Relaxed structures: SrLa2Ag2Al7

One point defect at a time was put into SrLa2Ag2Al7: Ag vacancy; La-on-Ag antisite; La vacancy. The perfect cell has 36 atoms. Its lattice was held, and the atoms relaxed.

A neutral Ag vacancy in SrLa2Ag2Al7 (C2/m), 36-atom cell, relaxed in r2SCAN:
35
Lattice="-2.8595 -1.6509 -9.0373 -8.5784 4.9527 0 0 9.9054 0" pbc="T T T"
Ag -2.859 1.651 -8.958
Ag -5.719 6.604 -8.958
Sr -8.578 8.335 -9.033
Sr -11.368 13.167 -9.033
Al -8.581 3.297 -6.865
Al -10.006 10.732 -6.858
Al -7.154 10.731 -6.865
Al -4.326 0.8 -6.83
Al -2.86 3.346 -6.83
Al -9.968 5.756 -6.829
Al -7.189 5.759 -6.83
Al -4.251 5.755 -6.83
Al -5.718 8.3 -6.829
La -5.737 3.291 -5.193
La -2.842 8.245 -5.163
La -8.578 8.274 -5.163
Al -2.864 1.654 -4.507
Al -5.719 6.598 -4.507
Al -8.574 11.559 -4.497
La -2.874 4.944 -3.864
La -8.566 4.952 -3.864
La -5.714 9.916 -3.864
Al -4.321 2.493 -2.2
Al -1.386 2.486 -2.206
Al -5.721 4.917 -2.2
Al -1.474 7.439 -2.203
Al -7.177 7.463 -2.206
Al -4.259 7.462 -2.206
Al -8.592 9.862 -2.203
Al -2.844 9.864 -2.206
Al -7.117 12.4 -2.202
Ag -2.82 1.629 -0.074
Ag -5.718 6.649 -0.074
Ag -0.042 6.579 -0.075
Sr -2.929 4.912 -0.005

A neutral Ag vacancy in SrLa2Ag2Al7 (C2/m), 36-atom cell, relaxed in PBEsol:
35
Lattice="-2.8388 -1.639 -8.9536 -8.5163 4.9168 0 0.0001 9.8337 0" pbc="T T T"
Sr -11.287 3.239 -8.95
Sr -8.516 8.273 -8.95
Ag -2.838 1.639 -8.875
Ag -5.677 6.556 -8.875
Al -4.295 0.796 -6.764
Al -8.517 3.272 -6.818
Al -2.84 3.322 -6.764
Al -9.896 5.714 -6.762
Al -7.136 5.715 -6.764
Al -4.221 5.713 -6.764
Al -5.677 8.24 -6.762
Al -9.932 10.655 -6.812
Al -7.102 10.655 -6.818
La -5.699 3.265 -5.129
La -8.515 8.217 -5.109
La -2.819 8.184 -5.109
Al -2.844 1.642 -4.463
Al -5.677 6.55 -4.463
Al -8.512 11.475 -4.462
La -8.503 4.914 -3.835
La -2.855 4.908 -3.836
La -5.673 9.847 -3.835
Al -4.293 2.476 -2.165
Al -1.376 2.468 -2.187
Al -5.679 4.878 -2.165
Al -7.125 7.41 -2.188
Al -4.228 7.408 -2.187
Al -1.464 7.385 -2.186
Al -8.531 9.79 -2.186
Al -2.822 9.791 -2.188
Al -7.063 12.312 -2.169
Ag -2.793 1.613 -0.072
Ag -0.048 6.528 -0.074
Ag -5.677 6.609 -0.072
Sr -2.906 4.878 -0.005

A neutral La-on-Ag antisite in SrLa2Ag2Al7 (C2/m), 36-atom cell, relaxed in r2SCAN:
36
Lattice="-2.8595 -1.6509 -9.0373 -8.5784 4.9527 0 0 9.9054 0" pbc="T T T"
Sr -5.644 3.345 -9.018
Sr -8.58 8.165 -9.003
Sr -2.938 8.298 -9.003
Ag -2.86 1.648 -8.946
Ag -5.722 6.604 -8.946
Al -4.306 0.805 -6.811
Al -2.878 3.32 -6.811
Al -9.972 5.768 -6.819
Al -7.175 5.774 -6.811
Al -4.282 5.753 -6.811
Al -5.71 8.29 -6.819
Al -8.582 3.398 -6.683
Al -10.105 10.675 -6.691
Al -7.068 10.68 -6.683
La -5.726 3.298 -5.173
La -2.851 8.248 -5.16
La -8.58 8.265 -5.16
Al -2.806 1.618 -4.555
Al -5.721 6.666 -4.555
Al -8.635 11.524 -4.509
La -8.547 4.94 -3.838
La -2.886 4.937 -3.844
La -5.714 9.939 -3.838
Al -4.121 2.386 -2.398
Al -5.713 5.144 -2.398
Al -7.309 12.289 -2.38
Al -1.34 2.469 -2.208
Al -1.515 7.425 -2.193
Al -7.181 7.515 -2.203
Al -4.251 7.51 -2.208
Al -8.624 9.834 -2.193
Al -2.801 9.835 -2.203
Ag -2.883 1.672 -0.071
La -5.721 3.3 -0.118
Ag -5.713 6.573 -0.071
Ag -8.562 11.566 -0.056

A neutral La-on-Ag antisite in SrLa2Ag2Al7 (C2/m), 36-atom cell, relaxed in PBEsol:
36
Lattice="-2.8388 -1.639 -8.9536 -8.5163 4.9168 0 0.0001 9.8337 0" pbc="T T T"
Ag -2.84 1.636 -8.868
Sr -5.602 3.321 -8.938
Ag -5.68 6.556 -8.868
Sr -8.517 8.109 -8.923
Sr -2.913 8.236 -8.923
Al -4.277 0.795 -6.754
Al -2.855 3.3 -6.753
Al -9.901 5.726 -6.763
Al -7.127 5.732 -6.754
Al -4.247 5.711 -6.753
Al -5.669 8.23 -6.763
Al -8.524 3.372 -6.606
Al -10.027 10.6 -6.619
Al -7.019 10.6 -6.606
La -5.683 3.275 -5.139
La -8.518 8.203 -5.105
La -2.833 8.189 -5.105
Al -2.789 1.608 -4.51
Al -5.68 6.614 -4.51
Al -8.572 11.44 -4.453
La -8.495 4.911 -3.804
La -2.859 4.905 -3.812
La -5.672 9.855 -3.804
Al -4.134 2.392 -2.386
Al -5.673 5.057 -2.386
Al -7.211 12.226 -2.365
Al -1.341 2.453 -2.186
Al -4.224 7.446 -2.186
Al -1.495 7.372 -2.169
Al -7.125 7.451 -2.182
Al -8.557 9.77 -2.169
Al -2.787 9.771 -2.182
Ag -2.871 1.665 -0.076
La -5.674 3.28 -0.085
Ag -5.671 6.515 -0.076
Ag -8.486 11.49 -0.06

A neutral La vacancy in SrLa2Ag2Al7 (C2/m), 36-atom cell, relaxed in r2SCAN:
35
Lattice="-2.8595 -1.6509 -9.0373 -8.5784 4.9527 0 0 9.9054 0" pbc="T T T"
Ag -5.73 6.613 -8.968
Ag -8.575 11.542 -8.968
Ag -2.853 1.655 -8.921
Sr -8.592 8.247 -8.926
Al -4.358 0.786 -6.827
Al -2.866 3.333 -6.824
Al -8.58 3.365 -6.829
Al -4.235 5.745 -6.829
Al -9.984 5.757 -6.824
Al -7.164 5.766 -6.825
Al -5.727 8.267 -6.816
Al -10.026 10.723 -6.825
Al -7.142 10.718 -6.816
La -5.718 3.299 -5.142
La -2.861 8.257 -5.142
Al -2.926 1.612 -4.518
Al -5.65 6.566 -4.519
Al -8.576 11.634 -4.519
La -2.667 4.842 -3.952
La -8.578 5.175 -3.952
La -5.894 9.804 -3.93
Al -4.336 2.475 -2.234
Al -5.689 4.908 -2.233
Al -7.157 7.444 -2.155
Al -4.237 7.426 -2.238
Al -1.453 7.477 -2.233
Al -8.57 9.89 -2.155
Al -2.885 9.865 -2.234
Al -7.125 12.429 -2.238
Al -1.417 2.484 -2.145
Ag -5.674 6.59 -0.073
Ag -2.919 11.522 -0.063
Ag -8.567 11.602 -0.073
Sr -2.851 4.947 -0.03
Sr -8.579 4.963 -0.03

A neutral La vacancy in SrLa2Ag2Al7 (C2/m), 36-atom cell, relaxed in PBEsol:
35
Lattice="-2.8388 -1.639 -8.9536 -8.5163 4.9168 0 0.0001 9.8337 0" pbc="T T T"
Ag -5.687 6.565 -8.884
Sr -8.53 8.187 -8.851
Ag -8.513 11.46 -8.884
Ag -2.832 1.643 -8.842
Al -4.324 0.782 -6.765
Al -8.517 3.339 -6.764
Al -2.848 3.311 -6.761
Al -9.912 5.712 -6.761
Al -7.112 5.721 -6.76
Al -4.206 5.705 -6.764
Al -5.683 8.21 -6.752
Al -9.956 10.648 -6.76
Al -7.087 10.64 -6.752
La -5.676 3.276 -5.089
La -2.84 8.197 -5.089
Al -2.905 1.601 -4.476
Al -5.61 6.519 -4.476
Al -8.514 11.549 -4.476
La -2.653 4.809 -3.917
La -8.517 5.132 -3.917
La -5.847 9.736 -3.898
Al -4.308 2.453 -2.213
Al -5.645 4.873 -2.211
Al -4.204 7.37 -2.217
Al -1.441 7.426 -2.211
Al -2.868 9.793 -2.213
Al -7.075 12.341 -2.217
Al -1.405 2.466 -2.127
Al -7.107 7.391 -2.137
Al -8.507 9.817 -2.137
Ag -5.631 6.542 -0.07
Ag -2.899 11.438 -0.061
Ag -8.505 11.52 -0.07
Sr -8.516 4.928 -0.032
Sr -2.829 4.911 -0.032
